Relaxed structures: Ga2SSe2

One point defect at a time was put into Ga2SSe2: S vacancy; Se vacancy (3-fold site); H interstitial. The perfect cell has 30 atoms. Its lattice was held, and the atoms relaxed.

A neutral S vacancy in Ga2SSe2 (Cm), 30-atom cell, relaxed in r2SCAN (VASP):
29
Lattice="3.9947 -5.6693 5.0383 -3.9947 -5.6693 -5.0383 4.7339 0 -9.9965" pbc="T T T"
Ga 3.05 -7.578 -10.797
S 0.745 -7.579 -10.494
Ga 2.427 -3.78 -10.487
Ga 0.233 -5.616 -9.339
Se -2.057 -5.587 -8.845
Se 4.109 -7.569 -8.709
Se 4.027 -3.78 -8.675
Se 1.319 -9.449 -7.181
Se 1.368 -5.656 -7.143
Se 1.368 -1.903 -7.143
Ga 0.658 -7.559 -5.79
Ga 7.045 -5.651 -5.758
Ga 0.623 -3.78 -5.767
S 4.739 -5.649 -5.456
S -1.637 -7.536 -5.426
S -1.669 -3.78 -5.442
Ga 4.227 -7.613 -4.3
Ga -2.329 -5.659 -4.173
Ga 4.002 -3.78 -4.213
Se 1.937 -7.641 -3.806
Se 8.104 -5.659 -3.67
Se 1.725 -3.78 -3.697
Se -1.036 -9.449 -2.227
Se -1.203 -5.536 -2.016
Se -1.203 -2.023 -2.016
Ga 4.653 -5.669 -0.752
S 2.358 -5.692 -0.387
Ga 1.568 -3.78 0.771
Ga 1.666 -7.569 0.865

A neutral S vacancy in Ga2SSe2 (Cm), 30-atom cell, relaxed in PBEsol (GPAW):
29
Lattice="3.9619 -5.6455 4.9841 -3.9619 -5.6455 -4.9841 4.6748 0 -9.8729" pbc="T T T"
Ga 3 -7.554 -10.664
Ga 2.334 -3.764 -10.346
Ga 0.26 -5.551 -9.268
Se -2.038 -5.547 -8.694
Se 4.015 -7.534 -8.532
Se 3.928 -3.764 -8.506
Se 1.37 -9.409 -7.111
Se 1.421 -5.634 -7.068
Se 1.421 -1.894 -7.068
Ga 0.652 -7.525 -5.718
Ga 6.962 -5.619 -5.68
Ga 0.61 -3.764 -5.705
S 4.641 -5.622 -5.459
S 4.641 -1.905 -5.459
S -1.67 -7.501 -5.42
Ga 4.222 -7.621 -4.284
Ga 3.946 -3.764 -4.154
Ga -2.319 -5.632 -4.113
Se 1.924 -7.626 -3.71
Se 1.66 -3.764 -3.587
Se 7.976 -5.639 -3.548
Se -0.952 -9.409 -2.225
Se -1.148 -5.486 -1.975
Se -1.148 -2.041 -1.975
Ga 4.614 -5.648 -0.734
S 2.253 -9.409 -0.457
S 2.292 -5.672 -0.436
Ga 1.541 -3.764 0.771
Ga 1.643 -7.541 0.871

A neutral Se vacancy (3-fold site) in Ga2SSe2 (Cm), 30-atom cell, relaxed in r2SCAN (VASP):
29
Lattice="3.9947 -5.6693 5.0383 -3.9947 -5.6693 -5.0383 4.7339 0 -9.9965" pbc="T T T"
Se 0.14 -5.669 -13.642
Ga 2.937 -7.375 -11.043
Ga 2.937 -3.964 -11.043
Ga -0.013 -5.669 -9.214
Se 4.053 -7.473 -8.976
Se 4.053 -3.866 -8.976
Se 1.329 -9.414 -7.127
Se 1.303 -5.669 -7.132
Se 1.329 -1.925 -7.127
Ga 0.623 -7.543 -5.713
Ga 7.086 -5.669 -5.673
Ga 0.623 -3.796 -5.713
S 4.656 -9.472 -5.441
S 4.766 -5.669 -5.392
S 4.656 -1.867 -5.441
S -1.643 -7.437 -5.244
S -1.643 -3.902 -5.244
Ga 4.053 -7.562 -4.182
Ga 4.053 -3.777 -4.182
Se 1.777 -7.559 -3.672
Se 1.777 -3.78 -3.672
Ga -2.209 -5.669 -3.639
Se -1.102 -9.424 -2.209
Se -1.102 -1.914 -2.209
Ga 4.657 -5.669 -0.742
S 2.342 -5.669 -0.507
Ga 1.647 -7.545 0.722
Ga 1.647 -3.793 0.722
Se 5.696 -5.669 1.355

A neutral Se vacancy (3-fold site) in Ga2SSe2 (Cm), 30-atom cell, relaxed in PBEsol (GPAW):
29
Lattice="3.9619 -5.6455 4.9841 -3.9619 -5.6455 -4.9841 4.6748 0 -9.8729" pbc="T T T"
Se 0.094 -5.646 -13.42
Ga 2.89 -7.315 -10.965
Ga 2.89 -3.976 -10.965
Ga -0.03 -5.646 -9.083
Se 3.952 -7.429 -8.845
Se 3.952 -3.862 -8.845
Se 1.396 -9.372 -7.042
Se 1.363 -5.646 -7.048
Se 1.396 -1.919 -7.042
Ga 0.619 -7.513 -5.631
Ga 7.023 -5.646 -5.602
Ga 0.619 -3.779 -5.631
S 4.558 -9.43 -5.42
S 4.685 -5.646 -5.379
S 4.558 -1.861 -5.42
S -1.671 -7.379 -5.22
S -1.671 -3.912 -5.22
Ga 4.015 -7.529 -4.108
Ga 4.015 -3.762 -4.108
Ga -2.179 -5.646 -3.557
Se 1.731 -7.531 -3.547
Se 1.731 -3.76 -3.547
Se -1.017 -9.383 -2.207
Se -1.017 -1.908 -2.207
Ga 4.62 -5.646 -0.718
S 2.284 -5.646 -0.582
Ga 1.622 -7.509 0.711
Ga 1.622 -3.782 0.711
Se 5.601 -5.646 1.425

A neutral H interstitial in Ga2SSe2 (Cm), 30-atom cell, relaxed in r2SCAN (VASP):
31
Lattice="3.9947 -5.6693 5.0383 -3.9947 -5.6693 -5.0383 4.7339 0 -9.9965" pbc="T T T"
Ga 2.996 -7.561 -10.784
Ga 3.038 -3.78 -10.697
S 0.721 -7.554 -10.429
S 0.739 -3.78 -10.429
Ga 0.047 -5.664 -9.203
Se 4.176 -11.227 -8.675
H 4.209 -9.449 -8.703
Se 4.176 -7.671 -8.675
Se -2.232 -5.668 -8.688
Se 4.166 -3.78 -8.636
Se 1.349 -9.449 -7.131
Se 1.363 -5.675 -7.129
Se 1.363 -1.884 -7.129
Ga 0.695 -7.558 -5.73
Ga 6.991 -5.667 -5.746
Ga 0.714 -3.78 -5.737
S -1.623 -7.575 -5.447
S 4.715 -5.675 -5.391
S -1.6 -3.78 -5.445
Ga 4.041 -7.565 -4.164
Ga -2.194 -5.677 -4.233
Ga 4.032 -3.78 -4.173
Se 1.763 -7.56 -3.649
Se 1.757 -3.78 -3.646
Se -0.99 -9.449 -2.126
Se -0.978 -5.662 -2.087
Se -0.978 -1.898 -2.087
Ga 4.69 -5.671 -0.692
S 2.372 -5.653 -0.408
Ga 1.8 -7.551 0.805
Ga 1.712 -3.78 0.81

A neutral H interstitial in Ga2SSe2 (Cm), 30-atom cell, relaxed in PBEsol (GPAW):
31
Lattice="3.9619 -5.6455 4.9841 -3.9619 -5.6455 -4.9841 4.6748 0 -9.8729" pbc="T T T"
Ga 2.969 -7.53 -10.66
Ga 3.005 -3.764 -10.578
Ga 0.02 -5.644 -9.079
Se 4.101 -11.192 -8.499
H 4.141 -9.409 -8.541
Se 4.101 -7.626 -8.499
Se -2.27 -5.642 -8.516
Se 4.083 -3.764 -8.464
Se 1.396 -9.409 -7.053
Se 1.425 -5.649 -7.054
Se 1.425 -1.878 -7.054
Ga 0.678 -7.521 -5.658
Ga 6.931 -5.643 -5.676
Ga 0.695 -3.764 -5.667
S 4.64 -9.409 -5.385
S 4.619 -5.646 -5.387
S 4.619 -1.881 -5.387
Ga -2.183 -5.65 -4.175
Ga 3.982 -7.529 -4.094
Ga 3.96 -3.764 -4.1
Se 1.692 -7.531 -3.532
Se 1.673 -3.764 -3.525
Se -0.873 -9.409 -2.131
Se -0.868 -5.634 -2.095
Se -0.868 -1.893 -2.095
Ga 4.64 -5.652 -0.674
S 2.32 -9.409 -0.485
S 2.303 -5.635 -0.477
S 2.303 -1.892 -0.477
Ga 1.779 -7.523 0.809
Ga 1.695 -3.764 0.82
